Relaxed structures: MgCd2HgS4

One point defect at a time was put into MgCd2HgS4: Mg vacancy; S-on-Hg antisite. The perfect cell has 32 atoms. Its lattice was held, and the atoms relaxed.

MgCd2HgS4 (P3m1), relaxed in LDA (SIESTA):
{"group": "P3m1", "cell": {"a": 4.087, "c": 13.185}, "sites": [["Cd", "1c", "2/3", "1/3", 0.5051], ["Cd", "1c", "2/3", "1/3", 0.9945], ["Hg", "1a", 0, 0, 0.2497], ["Mg", "1a", 0, 0, 0.7525], ["S", "1a", 0, 0, 0.0578], ["S", "1a", 0, 0, 0.5672], ["S", "1c", "2/3", "1/3", 0.3148], ["S", "1c", "2/3", "1/3", 0.8045]]}

A neutral Mg vacancy in MgCd2HgS4 (P3m1), 32-atom cell, spin-polarized, relaxed in r2SCAN (VASP):
{"group": "P3m1", "cell": {"a": 8.278, "c": 13.439}, "sites": [["Cd", "1b", "1/3", "2/3", 0.0053], ["Cd", "1b", "1/3", "2/3", 0.4963], ["Cd", "3d", 0.3187, 0.1593, 0.49], ["Cd", "3d", 0.3366, 0.1683, 0.0081], ["Hg", "1a", 0, 0, 0.7579], ["Hg", "3d", 0.5018, 0.0035, 0.7491], ["Mg", "3d", 0.0069, 0.5035, 0.2548], ["S", "1a", 0, 0, 0.415], ["S", "1a", 0, 0, 0.9468], ["S", "1b", "1/3", "2/3", 0.1962], ["S", "1b", "1/3", "2/3", 0.6865], ["S", "3d", 0.0003, 0.5002, 0.9398], ["S", "3d", 0.3292, 0.1646, 0.6829], ["S", "3d", 0.3658, 0.1829, 0.1944], ["S", "3d", 0.5002, 0.0004, 0.4358]]}

A neutral Mg vacancy in MgCd2HgS4 (P3m1), 32-atom cell, spin-polarized, relaxed in PBEsol (VASP):
{"group": "P3m1", "cell": {"a": 8.23, "c": 13.322}, "sites": [["Cd", "1b", "1/3", "2/3", 0.0058], ["Cd", "1b", "1/3", "2/3", 0.4936], ["Cd", "3d", 0.3214, 0.1607, 0.4899], ["Cd", "3d", 0.334, 0.167, 0.0111], ["Hg", "1a", 0, 0, 0.7555], ["Hg", "3d", 0.5011, 0.0021, 0.7507], ["Mg", "3d", 0.0013, 0.5006, 0.2496], ["S", "1a", 0, 0, 0.4186], ["S", "1a", 0, 0, 0.944], ["S", "1b", "1/3", "2/3", 0.1953], ["S", "1b", "1/3", "2/3", 0.6855], ["S", "3d", 0.3309, 0.1655, 0.6832], ["S", "3d", 0.3454, 0.1727, 0.1964], ["S", "3d", 0.5005, 0.0009, 0.4348], ["S", "3d", 0.5005, 0.0011, 0.9409]]}

A neutral Mg vacancy in MgCd2HgS4 (P3m1), 32-atom cell, spin-polarized, relaxed in LDA (SIESTA):
{"group": "P3m1", "cell": {"a": 8.174, "c": 13.185}, "sites": [["Cd", "1c", "2/3", "1/3", 0.0047], ["Cd", "1c", "2/3", "1/3", 0.4948], ["Cd", "3d", 0.1664, 0.3327, 0.0137], ["Cd", "3d", 0.1734, 0.3468, 0.4881], ["Hg", "1b", "1/3", "2/3", 0.7569], ["Hg", "3d", 0.3287, 0.1644, 0.7496], ["Mg", "3d", 0.3328, 0.1664, 0.248], ["S", "1b", "1/3", "2/3", 0.4123], ["S", "1b", "1/3", "2/3", 0.9453], ["S", "1c", "2/3", "1/3", 0.1943], ["S", "1c", "2/3", "1/3", 0.6871], ["S", "3d", 0.1669, 0.3338, 0.1999], ["S", "3d", 0.1688, 0.3376, 0.6818], ["S", "3d", 0.3306, 0.1653, 0.9412], ["S", "3d", 0.3328, 0.1664, 0.4354]]}

A neutral S-on-Hg antisite in MgCd2HgS4 (P3m1), 32-atom cell, relaxed in r2SCAN (VASP):
32
Lattice="8.2779 0 0 -4.139 7.1689 0 0 0 13.4385" pbc="T T T"
Cd 1.926 1.316 0.108
Cd 0.003 5.014 0.136
Cd 4.097 5.056 0.125
Cd 6.291 1.35 0.169
S 2.062 1.317 2.664
S 6.173 1.335 2.711
S -0.014 4.918 2.681
S 4.11 4.881 2.67
Mg -0.019 0.109 3.307
Mg 4.113 0.132 3.41
Mg -2.094 3.723 3.384
Mg 2.05 3.696 3.384
S 8.245 0.032 5.733
S -2.085 3.696 5.833
S 2.037 3.663 5.836
S 4.093 0.114 5.861
Cd 6.213 1.284 6.617
Cd 1.976 1.273 6.71
Cd -0.014 4.886 6.658
Cd 4.105 4.877 6.786
S 4.137 3.174 8.834
S 1.636 0.772 9.211
S 6.612 0.898 9.173
S 4.097 6.754 9.247
S -0.023 4.643 9.251
Hg 2.129 3.52 10.224
Hg 6.015 3.729 10.3
Hg 0.42 6.843 10.326
S -0.053 0.177 12.614
S 4.141 0.249 12.696
S 2.044 3.745 12.719
S -2.081 3.789 12.768

A neutral S-on-Hg antisite in MgCd2HgS4 (P3m1), 32-atom cell, relaxed in PBEsol (VASP):
32
Lattice="8.2296 0 0 -4.1148 7.127 0 0 0 13.3224" pbc="T T T"
Cd 1.912 1.305 0.105
Cd -0.006 4.971 0.113
Cd 4.074 5.031 0.103
Cd 6.253 1.33 0.163
S 2.052 1.309 2.635
S -0.014 4.886 2.643
S 4.087 4.854 2.63
S 6.139 1.326 2.683
Mg -0.017 0.107 3.277
Mg 4.09 0.127 3.376
Mg -2.081 3.703 3.352
Mg 2.038 3.677 3.35
S 8.202 0.03 5.711
S 4.071 0.11 5.83
S 2.033 3.645 5.806
S -2.078 3.67 5.805
Cd 6.178 1.273 6.57
Cd -0.015 4.85 6.596
Cd 1.971 1.269 6.655
Cd 4.084 4.851 6.753
S 4.111 3.145 8.759
S 1.647 0.803 9.145
S 6.565 0.915 9.107
S -0.022 4.629 9.169
S 4.085 6.724 9.192
Hg 2.091 3.482 10.132
Hg 6.023 3.674 10.189
Hg 0.375 6.847 10.212
S -0.052 0.18 12.478
S 4.11 0.241 12.593
S 2.034 3.718 12.612
S -2.079 3.751 12.654
